Relaxed structures from a DFT study of interstitial Au in Si3N4 (P31c)

They can include metastable forms and reference structures, such as a clean host or a free molecule. Learned potentials proposed many of the starting structures, and made any amorphous part.

A periodic cell (AuN48Si36, charge +3), relaxed in r2SCAN:
85
Lattice="3.8763 -6.7139 5.6197 -7.7525 0 5.6197 -3.8763 -6.7139 -5.6197" pbc="T T T"
N -3.877 -6.732 -3.966
N -2.679 -8.873 -2.577
N -6.334 -6.708 -2.594
N -2.631 -4.63 -2.593
N -1.692 -11.131 -1.268
N -5.051 -9.347 -1.274
N -1.021 -6.396 -1.255
N -5.596 -4.421 -1.257
N -1.154 -2.663 -1.26
Si -3.575 -8.453 -1.155
N -3.874 -6.736 -1.16
N -8.761 -6.373 -1.241
Si -5.501 -6.166 -1.186
Si -2.56 -5.603 -1.15
Si -1.384 -9.999 0.001
Si -6.181 -9.647 -0.004
Si -7.983 -7.373 0.01
Si -0.234 -7.271 0.026
Si -5.199 -3.274 0.002
Si -2.31 -2.912 0.02
N -2.653 -8.844 0.234
N -6.338 -6.779 0.209
N -2.69 -4.596 0.224
Au -7.907 -4.698 0.311
N -1.159 -10.813 1.537
N -5.591 -9.05 1.529
N -1.039 -7.033 1.544
N -5.037 -4.102 1.539
N -1.69 -2.335 1.54
N -8.772 -7.084 1.554
Si -1.641 -0.611 1.644
Si 0.287 -11.737 1.66
Si -10.326 -7.876 1.662
Si -2.558 -7.853 1.653
Si -5.51 -7.332 1.655
N -3.888 -6.734 1.655
Si -3.566 -5.028 1.656
N -3.884 -11.197 2.498
N -7.761 -4.487 2.451
N -0.011 -4.496 2.51
Si -4.085 -12.881 2.779
Si -2.312 -10.542 2.803
Si -5.24 -10.168 2.796
Si -7.978 -6.244 2.848
Si -0.235 -6.18 2.821
Si -6.137 -3.81 2.831
Si 1.559 -3.849 2.82
Si -1.359 -3.46 2.815
Si -9.163 -3.421 2.835
N -6.519 -11.33 3.026
N -2.671 -8.862 3.039
N -6.333 -6.714 3.03
N 1.411 -6.706 3.038
N -2.641 -4.618 3.038
N -6.548 -2.145 3.038
N -5.042 -9.354 4.349
Si -6.485 -12.316 4.425
Si -3.561 -8.421 4.45
N -1.037 -6.429 4.353
N -5.618 -4.424 4.357
N -3.887 -6.723 4.464
Si -5.525 -6.154 4.465
Si 2.214 -6.142 4.461
Si -2.554 -5.608 4.459
Si -7.448 -1.736 4.466
N -7.794 -8.955 5.292
N 0.01 -8.96 5.3
N -3.891 -2.305 5.28
Si -6.228 -9.557 5.61
Si -0.223 -7.277 5.622
Si -5.254 -3.313 5.637
N -6.547 -11.29 5.833
N -2.635 -8.85 5.844
N -6.336 -6.768 5.843
N 1.42 -6.755 5.848
N -2.674 -4.61 5.848
N -6.506 -2.121 5.842
N -5.603 -9.04 7.163
N -1.032 -7.044 7.164
N -5.05 -4.119 7.161
Si -2.559 -7.849 7.269
Si -5.528 -7.302 7.277
N -3.887 -6.736 7.279
Si -3.58 -5.025 7.26
N -3.895 -6.738 10.086

A periodic cell (AuN48Si36, charge +1), relaxed in r2SCAN:
85
Lattice="3.8763 -6.7139 5.6197 -7.7525 0 5.6197 -3.8763 -6.7139 -5.6197" pbc="T T T"
N -3.901 -6.701 -3.986
N -2.728 -8.856 -2.616
N -6.342 -6.696 -2.594
N -2.643 -4.602 -2.6
N -1.735 -11.119 -1.272
N -5.053 -9.338 -1.281
N -8.786 -6.402 -1.279
N -1.031 -6.374 -1.271
N -5.574 -4.398 -1.278
N -1.177 -2.612 -1.28
Si -3.594 -8.409 -1.173
N -3.89 -6.709 -1.172
Si -5.519 -6.129 -1.178
Si -2.58 -5.58 -1.169
Si -1.403 -10.006 0.013
Si -6.197 -9.611 -0.017
Si -7.98 -7.259 -0.015
Si -0.235 -7.219 0.013
Si -5.237 -3.271 -0.001
Si -2.32 -2.885 -0.003
N -2.648 -8.821 0.205
N -6.341 -6.732 0.209
N -2.683 -4.572 0.214
N -1.16 -10.785 1.539
N -5.581 -9.024 1.533
N -8.796 -7.02 1.535
N -1.032 -7.038 1.538
N -5.047 -4.09 1.531
N -1.704 -2.311 1.528
Si 0.3 -11.72 1.638
Si -10.358 -7.829 1.622
Si -2.571 -7.837 1.639
Si -5.499 -7.266 1.621
N -3.875 -6.708 1.634
Si -3.575 -5.002 1.636
Si -1.653 -0.579 1.637
N -3.865 -11.198 2.48
N -0.036 -4.49 2.48
N -7.769 -4.446 2.48
Si -4.106 -12.883 2.802
Si -2.307 -10.532 2.817
Si -5.202 -10.173 2.805
Si -0.237 -6.172 2.816
Si -7.989 -6.116 2.806
Si -6.19 -3.811 2.802
Si 1.521 -3.844 2.806
Si -9.128 -3.432 2.816
Si -1.375 -3.44 2.8
N -6.488 -11.35 3.001
N -2.685 -8.848 3.022
N 1.41 -6.688 3.02
N -6.328 -6.645 3.001
N -2.651 -4.597 3.025
N -6.554 -2.128 3.026
Au -7.763 -8.953 3.051
N -5.027 -9.357 4.348
N -1.043 -6.408 4.341
N -5.584 -4.391 4.34
Si -6.445 -12.32 4.446
N -3.89 -6.713 4.448
Si -5.509 -6.119 4.445
Si -2.572 -5.593 4.441
Si -7.458 -1.699 4.442
Si -3.565 -8.412 4.451
Si 2.227 -6.144 4.451
N -7.767 -8.949 5.291
N -0.014 -8.948 5.303
N -3.891 -2.235 5.307
Si -6.158 -9.624 5.633
Si -0.238 -7.264 5.618
Si -5.248 -3.264 5.604
N -6.563 -11.295 5.824
N -2.642 -8.828 5.834
N -6.338 -6.733 5.824
N 1.405 -6.735 5.835
N -2.685 -4.579 5.827
N -6.524 -2.109 5.829
N -1.043 -7.017 7.149
N -5.603 -9.025 7.158
Si -3.565 -5.041 7.241
N -5.047 -4.092 7.154
Si -2.568 -7.839 7.257
Si -5.525 -7.293 7.257
N -3.895 -6.727 7.253
N -3.893 -6.712 10.067

A periodic cell (AuN48Si36, charge -1), relaxed in r2SCAN:
85
Lattice="3.8763 -6.7139 5.6197 -7.7525 0 5.6197 -3.8763 -6.7139 -5.6197" pbc="T T T"
N -3.919 -6.703 -3.99
N -2.799 -8.827 -2.645
N -6.357 -6.681 -2.603
N -2.647 -4.598 -2.599
N -1.701 -11.118 -1.252
N -5.057 -9.32 -1.29
N -8.786 -6.433 -1.286
N -1.025 -6.401 -1.253
N -5.585 -4.399 -1.277
N -1.156 -2.64 -1.277
Si -3.593 -8.404 -1.171
N -3.895 -6.701 -1.167
Si -5.528 -6.129 -1.181
Si -2.565 -5.59 -1.175
Si -1.367 -9.999 0.043
Si -6.166 -9.597 0.001
Si -7.99 -7.257 0.002
Si -0.226 -7.25 0.042
Si -5.223 -3.278 -0.01
Si -2.308 -2.887 -0.01
N -2.619 -8.803 0.194
N -6.341 -6.732 0.209
N -2.67 -4.569 0.204
N -5.366 -9.011 1.439
N -8.897 -6.862 1.443
N -1.044 -6.96 1.55
N -5.024 -4.083 1.525
N -1.707 -2.311 1.523
Si 0.292 -11.728 1.637
N -1.208 -10.853 1.55
Si -10.353 -7.807 1.607
Si -2.553 -7.823 1.637
Si -5.462 -7.279 1.606
N -3.847 -6.688 1.629
Si -3.547 -4.995 1.637
Si -1.659 -0.576 1.638
N -3.918 -11.17 2.522
N -7.755 -4.52 2.519
N 0.033 -4.457 2.519
Si -4.132 -12.857 2.801
Si -2.344 -10.541 2.816
Si -5.313 -10.12 2.808
Si -7.966 -6.25 2.806
Si -0.208 -6.134 2.816
Si -6.186 -3.862 2.801
Si 1.638 -3.778 2.807
Si -9.087 -3.472 2.814
Si -1.321 -3.428 2.8
Au -7.752 -8.958 2.947
N -6.465 -11.449 2.972
N -2.658 -8.84 3.022
N 1.423 -6.71 3.021
N -6.243 -6.593 2.974
N -2.611 -4.589 3.017
N -6.544 -2.164 3.019
N -1.018 -6.394 4.345
N -5.544 -4.394 4.33
Si -6.438 -12.341 4.449
N -5.031 -9.344 4.37
Si -3.559 -8.418 4.446
Si -5.482 -6.121 4.449
Si 2.241 -6.142 4.445
Si -2.546 -5.581 4.44
Si -7.438 -1.726 4.44
N -3.857 -6.711 4.454
N -0.002 -8.953 5.284
N -3.879 -2.24 5.343
N -7.756 -8.954 5.575
Si -0.227 -7.269 5.611
Si -5.23 -3.295 5.622
Si -6.169 -9.614 5.661
N -6.579 -11.296 5.814
N -2.622 -8.838 5.826
N -6.317 -6.764 5.814
N 1.41 -6.742 5.825
N -2.664 -4.573 5.829
N -6.507 -2.127 5.829
N -1.027 -7.039 7.144
N -5.122 -4.279 7.061
N -5.508 -9.049 7.168
N -3.871 -6.759 7.249
Si -3.575 -5.065 7.226
Si -2.553 -7.865 7.258
Si -5.5 -7.312 7.257
N -3.885 -6.74 10.074

A periodic cell (AuN48Si36, charge -3), relaxed in r2SCAN:
85
Lattice="3.8763 -6.7139 5.6197 -7.7525 0 5.6197 -3.8763 -6.7139 -5.6197" pbc="T T T"
N -3.855 -6.737 -3.981
N -3.184 -8.845 -2.586
N -6.368 -6.622 -2.623
N -2.642 -4.608 -2.606
N -1.732 -11.109 -1.265
N -1.031 -6.415 -1.286
N -5.586 -4.366 -1.287
N -1.164 -2.635 -1.289
N -5.149 -9.328 -1.218
N -8.761 -6.463 -1.248
Si -5.555 -6.091 -1.191
Si -2.578 -5.592 -1.176
Si -3.72 -8.391 -1.067
N -3.93 -6.664 -1.106
Si -1.386 -10.003 0.017
Si -7.975 -7.265 0.037
Si -0.232 -7.27 0.014
Si -5.203 -3.264 -0.019
Si -2.297 -2.869 -0.003
Si -6.198 -9.611 0.081
N -2.613 -8.778 0.202
N -6.348 -6.684 0.212
N -2.648 -4.554 0.197
N -5.257 -8.93 1.385
N -1.197 -10.836 1.545
N -1.026 -6.97 1.534
N -8.849 -6.851 1.485
N -4.999 -4.064 1.525
N -1.728 -2.284 1.521
Si 0.298 -11.767 1.622
Si -2.553 -7.804 1.647
Si -5.442 -7.242 1.592
Si -1.619 -0.549 1.643
Si -10.226 -7.982 1.724
N -3.828 -6.639 1.659
Si -3.498 -4.955 1.658
N -3.966 -11.101 2.536
N -7.74 -4.465 2.515
N 0.075 -4.451 2.48
Au -7.802 -9.207 2.744
Si 1.698 -3.648 2.735
Si -4.19 -12.786 2.805
Si -2.375 -10.524 2.799
Si -5.507 -10.031 2.836
Si -7.958 -6.164 2.792
Si -0.185 -6.108 2.793
Si -6.155 -3.831 2.813
Si -9.111 -3.454 2.808
Si -1.199 -3.338 2.82
N -6.37 -11.668 2.943
N -2.638 -8.814 3.031
N 1.427 -6.727 3.017
N -6.276 -6.625 2.981
N -2.545 -4.553 3.012
N -6.517 -2.151 3.036
N -0.996 -6.386 4.33
N -5.536 -4.395 4.324
N -4.985 -9.339 4.419
N -3.841 -6.694 4.447
Si -5.477 -6.121 4.448
Si 2.237 -6.121 4.43
Si -2.52 -5.551 4.426
Si -6.424 -12.396 4.464
Si -3.545 -8.41 4.458
Si -7.442 -1.728 4.452
N 0.013 -8.941 5.266
N -3.9 -2.253 5.395
N -7.773 -8.964 5.477
Si -6.179 -9.614 5.631
Si -0.206 -7.254 5.608
Si -5.246 -3.331 5.701
N -6.576 -11.304 5.801
N -2.594 -8.835 5.832
N -6.326 -6.798 5.787
N 1.427 -6.727 5.824
N -2.63 -4.6 5.849
N -6.537 -2.164 5.832
N -5.156 -4.527 6.971
N -1.005 -7.045 7.139
N -5.572 -9.053 7.168
Si -5.502 -7.308 7.241
N -3.862 -6.829 7.235
Si -3.564 -5.122 7.225
Si -2.525 -7.873 7.263
N -3.901 -6.757 10.088

A periodic cell (AuN48Si36, charge -2, atomic moments summing to 0.5 μB), relaxed in r2SCAN:
85
Lattice="3.8763 -6.7139 5.6197 -7.7525 0 5.6197 -3.8763 -6.7139 -5.6197" pbc="T T T"
N -3.897 -6.705 -3.991
N -2.971 -8.801 -2.603
N -6.363 -6.646 -2.612
N -2.645 -4.603 -2.603
N -5.099 -9.32 -1.264
N -8.776 -6.451 -1.266
N -1.029 -6.412 -1.275
N -5.59 -4.379 -1.28
N -1.153 -2.642 -1.28
N -1.717 -11.116 -1.25
Si -5.548 -6.105 -1.18
Si -2.572 -5.591 -1.176
Si -3.658 -8.387 -1.118
N -3.92 -6.673 -1.129
Si -1.384 -9.997 0.031
Si -6.179 -9.609 0.029
Si -7.987 -7.272 0.018
Si -0.23 -7.26 0.028
Si -5.211 -3.269 -0.014
Si -2.299 -2.877 -0.005
N -2.621 -8.783 0.206
N -6.351 -6.711 0.214
N -2.656 -4.561 0.2
N -5.315 -8.975 1.406
N -1.034 -6.953 1.54
N -8.871 -6.873 1.473
N -5.01 -4.075 1.524
N -1.712 -2.297 1.525
Si 0.288 -11.732 1.629
N -1.209 -10.836 1.552
Si -2.548 -7.808 1.649
Si -5.455 -7.266 1.599
N -3.842 -6.665 1.648
Si -3.524 -4.978 1.643
Si -1.646 -0.561 1.641
Si -10.32 -7.856 1.657
N -3.949 -11.13 2.536
N -7.747 -4.488 2.51
N 0.073 -4.435 2.507
Si -4.159 -12.819 2.804
Si -2.366 -10.525 2.812
Si -5.411 -10.073 2.83
Au -7.775 -9.138 2.829
Si -7.967 -6.193 2.798
Si -0.186 -6.105 2.803
Si -6.169 -3.844 2.803
Si 1.717 -3.686 2.77
Si -9.101 -3.461 2.812
Si -1.266 -3.398 2.807
N -6.419 -11.566 2.951
N -2.644 -8.82 3.033
N 1.426 -6.722 3.021
N -6.276 -6.628 2.98
N -2.575 -4.578 3.01
N -6.524 -2.158 3.032
N -1.003 -6.389 4.334
N -5.543 -4.4 4.319
N -5.001 -9.343 4.407
Si -5.484 -6.126 4.449
Si 2.24 -6.13 4.437
Si -2.53 -5.57 4.433
Si -7.435 -1.728 4.45
Si -6.434 -12.369 4.455
Si -3.549 -8.413 4.458
N -3.85 -6.701 4.451
N 0.009 -8.948 5.278
N -3.889 -2.256 5.364
N -7.77 -8.958 5.516
Si -6.178 -9.61 5.647
Si -0.216 -7.261 5.608
Si -5.237 -3.324 5.659
N -6.579 -11.299 5.807
N -2.602 -8.834 5.833
N -6.322 -6.791 5.798
N 1.419 -6.736 5.824
N -2.64 -4.589 5.837
N -6.515 -2.142 5.84
N -5.149 -4.452 6.987
N -1.013 -7.04 7.142
N -5.545 -9.052 7.17
N -3.865 -6.807 7.242
Si -3.57 -5.111 7.215
Si -2.534 -7.87 7.265
Si -5.503 -7.311 7.25
N -3.892 -6.751 10.085

A periodic cell (AuN48Si36, atomic moments summing to 0.7 μB), relaxed in r2SCAN:
85
Lattice="3.8763 -6.7139 5.6197 -7.7525 0 5.6197 -3.8763 -6.7139 -5.6197" pbc="T T T"
N -3.905 -6.705 -3.987
N -2.758 -8.847 -2.633
N -6.34 -6.695 -2.597
N -2.639 -4.601 -2.599
N -1.715 -11.12 -1.264
N -5.051 -9.331 -1.288
N -8.779 -6.421 -1.286
N -1.021 -6.386 -1.263
N -5.57 -4.402 -1.277
N -1.16 -2.625 -1.278
Si -3.588 -8.41 -1.174
N -3.885 -6.708 -1.17
Si -5.516 -6.134 -1.178
Si -2.566 -5.587 -1.172
Si -1.379 -10.006 0.028
Si -6.174 -9.607 -0.005
Si -7.981 -7.258 -0.004
Si -0.225 -7.236 0.028
Si -5.224 -3.276 -0.006
Si -2.308 -2.888 -0.007
N -2.629 -8.816 0.199
N -6.334 -6.737 0.21
N -2.67 -4.573 0.209
N -1.176 -10.822 1.545
N -5.447 -9.023 1.48
N -1.034 -7.003 1.544
N -8.85 -6.921 1.481
N -5.03 -4.088 1.527
N -1.7 -2.314 1.525
Si 0.304 -11.728 1.636
Si -10.346 -7.818 1.615
Si -2.558 -7.834 1.637
Si -5.475 -7.279 1.615
N -3.857 -6.7 1.632
Si -3.556 -5.001 1.636
Si -1.649 -0.581 1.637
N -3.879 -11.192 2.501
N -7.754 -4.479 2.501
N -0.003 -4.478 2.501
Si -4.108 -12.878 2.801
Si -2.315 -10.54 2.817
Si -5.237 -10.155 2.802
Si -7.975 -6.173 2.802
Si -0.219 -6.158 2.817
Si -6.18 -3.833 2.801
Si 1.575 -3.821 2.803
Si -9.101 -3.451 2.817
Si -1.348 -3.437 2.8
N -6.469 -11.396 2.984
Au -7.755 -8.956 3.03
N -2.665 -8.847 3.021
N 1.421 -6.702 3.021
N -6.285 -6.621 2.986
N -2.63 -4.596 3.022
N -6.541 -2.144 3.024
N -1.027 -6.406 4.343
N -5.556 -4.394 4.332
Si -6.434 -12.331 4.445
N -5.023 -9.356 4.357
Si -3.557 -8.418 4.448
Si -5.491 -6.122 4.445
Si 2.239 -6.145 4.447
Si -2.556 -5.59 4.442
Si -7.441 -1.712 4.442
N -3.869 -6.716 4.45
N -0.002 -8.954 5.291
N -3.879 -2.24 5.338
N -7.755 -8.954 5.437
Si -6.157 -9.621 5.647
Si -0.226 -7.27 5.614
Si -5.234 -3.284 5.615
N -6.562 -11.299 5.818
N -2.627 -8.835 5.83
N -6.322 -6.749 5.819
N 1.414 -6.74 5.83
N -2.67 -4.579 5.829
N -6.508 -2.119 5.83
N -1.028 -7.031 7.145
N -5.092 -4.206 7.1
N -5.549 -9.038 7.163
Si -3.568 -5.054 7.234
Si -2.554 -7.853 7.257
Si -5.507 -7.303 7.256
N -3.876 -6.745 7.252
N -3.883 -6.726 10.07

A periodic cell (AuN48Si36, charge -5), relaxed in r2SCAN:
85
Lattice="3.8763 -6.7139 5.6197 -7.7525 0 5.6197 -3.8763 -6.7139 -5.6197" pbc="T T T"
N -3.947 -6.719 -3.989
N -3.102 -8.822 -2.619
N -6.418 -6.616 -2.623
N -2.67 -4.608 -2.605
N -1.72 -11.127 -1.273
N -5.594 -4.373 -1.292
N -1.178 -2.664 -1.315
N -5.134 -9.315 -1.242
N -8.729 -6.514 -1.218
N -1.042 -6.418 -1.243
Si -5.581 -6.108 -1.197
Si -2.564 -5.601 -1.185
Si -3.693 -8.385 -1.11
N -3.939 -6.665 -1.131
Si -1.368 -10.01 -0.005
Si -0.216 -7.284 -0.003
Si -5.215 -3.274 -0.014
Si -2.302 -2.883 -0.023
Si -6.175 -9.612 0.094
Si -7.981 -7.283 0.104
N -2.596 -8.788 0.173
N -6.345 -6.688 0.227
N -2.652 -4.559 0.196
N -5.172 -8.928 1.359
N -9.061 -6.761 1.372
N -1.184 -10.82 1.534
N -0.994 -6.999 1.535
N -4.994 -4.07 1.513
N -1.744 -2.292 1.515
Si 0.299 -11.765 1.617
Si -10.339 -7.903 1.64
Si -2.541 -7.811 1.622
Si -5.451 -7.249 1.63
N -3.797 -6.652 1.628
Si -3.506 -4.971 1.651
Si -1.692 -0.546 1.655
N -3.923 -11.092 2.491
N -7.769 -4.618 2.509
N 0.084 -4.446 2.494
Au -7.724 -9.138 2.645
Si 1.774 -3.655 2.694
Si -4.31 -12.749 2.808
Si -2.351 -10.522 2.789
Si -5.46 -10.064 2.78
Si -7.909 -6.576 2.788
Si -0.167 -6.113 2.785
Si -6.201 -3.974 2.801
Si -9.066 -3.535 2.776
Si -1.217 -3.362 2.812
N -6.173 -11.785 2.966
N -2.622 -8.812 3.02
N 1.439 -6.739 3.011
N -6.077 -6.406 2.982
N -2.546 -4.567 3.011
N -6.568 -2.224 2.988
N -0.981 -6.396 4.318
N -4.986 -9.349 4.381
Si -3.544 -8.407 4.44
Si 2.248 -6.136 4.426
Si -2.496 -5.555 4.445
N -5.519 -4.34 4.353
Si -7.453 -1.766 4.407
Si -6.375 -12.444 4.519
N -3.798 -6.692 4.483
Si -5.416 -6.051 4.501
N 0.004 -8.956 5.249
N -7.758 -8.979 5.446
N -3.891 -2.264 5.427
Si -6.162 -9.607 5.623
Si -0.22 -7.273 5.602
Si -5.269 -3.314 5.739
N -6.593 -11.293 5.787
N -2.606 -8.841 5.817
N -6.3 -6.848 5.76
N 1.407 -6.739 5.809
N -6.589 -2.177 5.814
N -2.582 -4.598 5.851
N -5.24 -4.622 6.9
N -1.012 -7.081 7.126
N -5.532 -9.064 7.156
Si -5.457 -7.289 7.231
Si -2.558 -7.875 7.261
N -3.836 -6.757 7.272
Si -3.542 -4.919 7.323
N -3.889 -6.776 10.094

A periodic cell (AuN48Si36, charge -4, atomic moments summing to 0.5 μB), relaxed in r2SCAN:
85
Lattice="3.8763 -6.7139 5.6197 -7.7525 0 5.6197 -3.8763 -6.7139 -5.6197" pbc="T T T"
N -3.981 -6.694 -3.991
N -2.94 -8.798 -2.653
N -6.426 -6.634 -2.613
N -2.666 -4.607 -2.603
N -5.093 -9.309 -1.282
N -5.599 -4.382 -1.29
N -1.172 -2.67 -1.304
N -1.715 -11.136 -1.248
Si -3.641 -8.384 -1.159
N -3.929 -6.675 -1.157
N -8.726 -6.518 -1.213
N -1.04 -6.397 -1.22
Si -5.578 -6.119 -1.198
Si -2.565 -5.595 -1.179
Si -1.353 -9.996 0.005
Si -0.209 -7.264 0.015
Si -5.229 -3.274 -0.017
Si -2.311 -2.886 -0.025
Si -6.151 -9.607 0.059
Si -7.974 -7.293 0.092
N -2.591 -8.786 0.164
N -6.338 -6.707 0.226
N -2.665 -4.559 0.2
N -5.188 -8.946 1.356
N -9.048 -6.799 1.377
N -1.182 -10.806 1.539
N -0.996 -6.991 1.547
N -5.012 -4.078 1.509
N -1.737 -2.303 1.518
Si 0.29 -11.738 1.625
Si -10.409 -7.818 1.592
Si -2.536 -7.814 1.619
Si -5.432 -7.263 1.613
N -3.797 -6.66 1.617
Si -3.527 -4.978 1.642
Si -1.719 -0.555 1.661
N -3.907 -11.113 2.479
N -7.77 -4.631 2.511
N 0.065 -4.442 2.529
Au -7.66 -9.104 2.716
Si -4.308 -12.767 2.812
Si -2.347 -10.524 2.792
Si -5.419 -10.115 2.757
Si -7.932 -6.587 2.813
Si -0.175 -6.119 2.803
Si -6.218 -3.951 2.78
Si 1.739 -3.697 2.763
Si -9.06 -3.536 2.78
Si -1.281 -3.406 2.805
N -6.156 -11.803 2.971
N -2.628 -8.818 3.015
N 1.44 -6.727 3.017
N -6.1 -6.483 2.975
N -2.582 -4.58 3.016
N -6.579 -2.213 2.985
N -0.995 -6.401 4.326
N -5.523 -4.367 4.318
N -5 -9.361 4.361
Si -3.553 -8.418 4.432
Si 2.248 -6.151 4.442
Si -7.452 -1.767 4.415
Si -6.37 -12.447 4.525
N -3.811 -6.705 4.473
Si -5.429 -6.085 4.468
Si -2.513 -5.571 4.452
N -0.005 -8.96 5.252
N -3.88 -2.271 5.405
N -7.739 -8.964 5.473
Si -6.152 -9.616 5.628
Si -0.233 -7.28 5.605
Si -5.257 -3.317 5.646
N -6.591 -11.296 5.794
N -2.623 -8.838 5.818
N -6.296 -6.799 5.787
N 1.395 -6.75 5.814
N -2.599 -4.587 5.84
N -6.558 -2.167 5.82
N -5.237 -4.45 6.948
N -1.022 -7.084 7.128
N -5.513 -9.061 7.157
Si -5.456 -7.292 7.242
Si -2.578 -7.852 7.255
N -3.852 -6.711 7.268
Si -3.524 -4.867 7.343
N -3.886 -6.781 10.107

A periodic cell (AuN48Si36, charge -2, atomic moments summing to 0.5 μB), relaxed in r2SCAN:
85
Lattice="3.8763 -6.7139 5.6197 -7.7525 0 5.6197 -3.8763 -6.7139 -5.6197" pbc="T T T"
N -3.903 -6.675 -3.986
N -3.274 -9.026 -2.697
N -6.334 -6.662 -2.606
N -2.637 -4.56 -2.594
N -8.785 -6.391 -1.333
N -5.588 -4.38 -1.271
N -1.734 -11.12 -1.248
N -5.137 -9.321 -1.194
N -0.957 -6.276 -1.205
Si -5.511 -6.114 -1.182
Si -2.555 -5.598 -1.195
N -1.149 -2.597 -1.25
Si -3.675 -8.417 -1.14
N -3.893 -6.697 -1.14
Si -1.364 -9.982 0.015
Si -7.988 -7.184 -0.015
Si -0.211 -7.211 0.04
Si -5.225 -3.266 0.009
Si -2.315 -2.881 0.006
Si -6.239 -9.583 0.052
N -2.636 -8.8 0.186
N -6.316 -6.719 0.2
N -2.694 -4.564 0.191
N -8.839 -6.624 1.341
N -1.176 -10.794 1.55
N -5.509 -8.991 1.535
N -1.752 -2.296 1.525
Si 0.312 -11.723 1.636
Si -2.569 -7.822 1.632
Si -5.486 -7.246 1.629
N -1.038 -7.03 1.559
N -3.857 -6.676 1.65
N -5.017 -4.059 1.551
Si -1.618 -0.57 1.632
Si -3.517 -4.965 1.66
Si -10.215 -7.755 1.849
N -3.891 -11.164 2.493
N 0.014 -4.574 2.481
N -7.73 -4.428 2.544
Si -4.099 -12.857 2.782
Si -2.319 -10.52 2.814
Si -5.254 -10.134 2.816
Si -0.223 -6.202 2.833
Si -7.993 -6.143 2.787
Si -6.167 -3.796 2.837
Si 1.562 -3.802 2.801
Si -9.085 -3.424 2.842
Si -1.164 -3.34 2.814
Au -8.148 -8.827 2.917
N -6.505 -11.341 2.996
N -2.685 -8.83 3.027
N -6.292 -6.605 3.004
N -2.566 -4.552 3.018
N 1.421 -6.75 3.052
N -6.521 -2.107 3.068
Si -6.438 -12.299 4.449
N -5.046 -9.318 4.357
N -1.04 -6.409 4.359
Si -2.548 -5.538 4.431
N -5.548 -4.36 4.359
Si -3.568 -8.388 4.459
N -3.867 -6.681 4.459
Si -5.498 -6.09 4.463
Si 2.237 -6.137 4.459
Si -7.416 -1.684 4.522
N -0.012 -8.944 5.278
N -3.917 -2.194 5.386
N -7.75 -8.922 5.475
Si -0.226 -7.266 5.617
Si -6.173 -9.587 5.659
Si -5.267 -3.244 5.674
N -6.587 -11.255 5.806
N -2.636 -8.824 5.845
N -6.302 -6.754 5.836
N 1.404 -6.725 5.838
N -2.687 -4.565 5.851
N -6.496 -2.057 5.914
N -1.025 -7.021 7.143
N -5.143 -4.298 7.07
N -5.522 -9.027 7.17
Si -3.594 -5.043 7.244
Si -2.55 -7.843 7.284
Si -5.494 -7.295 7.276
N -3.864 -6.74 7.276
N -3.88 -6.698 10.08

A periodic cell (AuN48Si36, charge -3), relaxed in r2SCAN:
85
Lattice="3.8763 -6.7139 5.6197 -7.7525 0 5.6197 -3.8763 -6.7139 -5.6197" pbc="T T T"
N -4.161 -6.779 -4.104
Si -2.787 -7.804 -3.933
Si -3.348 -5.231 -3.93
N -3.02 -8.944 -2.668
N -6.4 -6.731 -2.599
N -2.762 -4.373 -2.479
N -1.711 -11.125 -1.278
N -5.081 -9.36 -1.251
N -3.814 -6.716 -1.254
Si -5.441 -6.164 -1.261
Si -2.479 -5.592 -1.252
N -5.595 -4.433 -1.298
N -1.153 -2.596 -1.263
Si -3.617 -8.433 -1.157
N -8.761 -6.397 -1.224
N -0.924 -6.309 -1.246
Si -1.318 -10.037 0.046
Si -6.204 -9.587 0.017
Si -0.209 -7.221 -0.02
Si -5.249 -3.319 -0.022
Si -2.345 -2.93 -0.041
N -6.12 -6.84 0.104
N -2.616 -8.85 0.186
Si -7.847 -7.148 0.178
N -2.672 -4.606 0.196
N -1.128 -10.873 1.537
N -5.435 -9.04 1.497
N -1.006 -7.049 1.536
N -5.039 -4.106 1.518
N -1.817 -2.357 1.518
Si -2.526 -7.862 1.616
Si -5.428 -7.279 1.61
N -3.8 -6.721 1.623
Si -3.542 -5.014 1.618
Si -1.815 -0.623 1.596
N -9.72 -6.386 1.98
N -3.878 -11.21 2.497
Si -8.063 -6.315 2.5
N -7.797 -4.492 2.451
N -0.017 -4.527 2.496
Au -8.013 -8.764 2.748
Si -4.139 -12.89 2.846
Si -2.276 -10.572 2.765
Si -5.22 -10.167 2.794
Si -0.23 -6.194 2.803
Si -6.231 -3.89 2.794
Si 1.564 -3.817 2.792
Si -9.116 -3.439 2.825
Si -1.325 -3.425 2.805
N -6.223 -6.547 2.929
N -6.491 -11.36 2.987
N -2.669 -8.872 3.009
N 1.419 -6.714 3.014
N -2.635 -4.591 3.017
N -6.555 -2.165 3.026
N -5.045 -9.344 4.335
N -1.076 -6.436 4.316
N -5.573 -4.361 4.35
Si -3.572 -8.419 4.427
N -3.881 -6.715 4.448
Si -5.518 -6.099 4.414
Si -2.584 -5.581 4.424
Si -6.421 -12.314 4.459
Si 2.227 -6.148 4.45
Si -7.433 -1.696 4.457
N -0.045 -8.979 5.268
N -3.877 -2.195 5.333
N -7.747 -8.94 5.433
Si -6.182 -9.609 5.645
Si -0.3 -7.302 5.589
Si -5.23 -3.229 5.636
N -6.585 -11.268 5.789
N -2.641 -8.847 5.817
N -6.3 -6.753 5.805
N 1.306 -6.75 5.778
N -2.684 -4.581 5.825
N -6.519 -2.086 5.856
N -5.524 -9.021 7.147
N -5.125 -4.259 7.074
Si -5.504 -7.3 7.238
N -1.055 -7.047 7.154
Si -3.582 -5.049 7.232
Si -2.576 -7.879 7.264
N -3.871 -6.745 7.251
N -3.882 -6.71 10.039
